Relaxed structures: Hf2TiIrO8

In Hf2TiIrO8, every Ir atom was replaced by V, Mo, Ru or Ta. Each began in the structure of Hf2TiIrO8, and the atoms and the lattice relaxed within its symmetry.

Hf2TiVO8 (C2/m), spin-polarized, relaxed in r2SCAN (VASP):
{"group": "C2/m", "cell": {"a": 9.331, "b": 6.217, "c": 4.665, "beta": 90.79}, "sites": [["Hf", "4f", 0.25, 0.25, 0.5], ["O", "4i", 0.1446, 0, 0.2889], ["O", "4i", 0.149, 0.5, 0.2984], ["O", "8j", 0.0939, 0.2508, 0.8122], ["Ti", "2b", 0, 0.5, 0], ["V", "2a", 0, 0, 0]]}

Hf2TiMoO8 (C2/m), spin-polarized, relaxed in PBEsol (VASP):
{"group": "C2/m", "cell": {"a": 9.44, "b": 6.248, "c": 4.716, "beta": 90.37}, "sites": [["Hf", "4f", 0.25, 0.25, 0.5], ["Mo", "2a", 0, 0, 0], ["O", "4i", 0.1482, 0, 0.2991], ["O", "4i", 0.1509, 0.5, 0.2958], ["O", "8j", 0.0941, 0.2569, 0.81], ["Ti", "2b", 0, 0.5, 0]]}

Hf2TiRuO8 (C2/m), spin-polarized, relaxed in PBEsol (VASP):
{"group": "C2/m", "cell": {"a": 9.38, "b": 6.238, "c": 4.689, "beta": 90.55}, "sites": [["Hf", "4f", 0.25, 0.25, 0.5], ["O", "4i", 0.1478, 0, 0.2962], ["O", "4i", 0.1498, 0.5, 0.298], ["O", "8j", 0.0936, 0.2548, 0.8119], ["Ru", "2a", 0, 0, 0], ["Ti", "2b", 0, 0.5, 0]]}

Hf2TiTaO8 (C2/m), spin-polarized, relaxed in PBEsol (VASP):
{"group": "C2/m", "cell": {"a": 9.52, "b": 6.255, "c": 4.759, "beta": 90.69}, "sites": [["Hf", "4f", 0.25, 0.25, 0.5], ["O", "4i", 0.1484, 0.5, 0.3001], ["O", "4i", 0.1511, 0, 0.2959], ["O", "8j", 0.0962, 0.2407, 0.8056], ["Ta", "2a", 0, 0, 0], ["Ti", "2b", 0, 0.5, 0]]}
